Relaxed structures: RbNaH2O2

In RbNaH2O2, one Na atom in 6 was replaced by Ag or Pb. All runs used one cell of 36 atoms, in which the atoms and the lattice relaxed.

Ag substituting for Na in RbNaH2O2 (Pm), 1 in 6, relaxed in PBEsol (VASP):
36
Lattice="0 8.1048 0 5.5241 -4.0524 -5.4022 -6.2363 4.0524 -5.8514" pbc="T T T"
Rb 0.129 2.054 -10.171
Rb 0.129 6.051 -10.171
H -1.826 4.052 -9.866
H -1.746 8.105 -9.442
H 1.549 0 -8.798
H 2.186 1.965 -7.926
H 2.186 6.14 -7.926
H -1.854 2.113 -7.465
H -1.854 5.991 -7.465
O -0.872 2.038 -7.297
O -0.872 6.067 -7.297
Ag -0.685 8.105 -7.311
O -3.695 5.947 -7.216
O -3.695 10.263 -7.216
O 2.603 2.307 -7.113
O 2.603 5.797 -7.113
Na 3.348 0 -6.977
Na 0.814 4.052 -6.726
Na -3.531 8.105 -6.606
Na -2.906 4.052 -6.217
O 4.439 0 -4.99
O 4.42 4.052 -4.569
O 0.472 4.052 -4.456
Rb 2.477 2.013 -4.406
Rb 2.477 6.092 -4.406
O -3.434 8.105 -4.441
Rb -1.248 1.859 -4.283
Rb -1.248 6.246 -4.283
O -3.15 4.052 -3.922
H 0.661 4.052 -3.5
H -3.264 8.105 -3.479
O 0.387 0 -2.908
H 1.184 0 -2.34
H 1.741 1.612 -1.853
H 1.741 6.493 -1.853
Na -1.434 8.105 -1.366
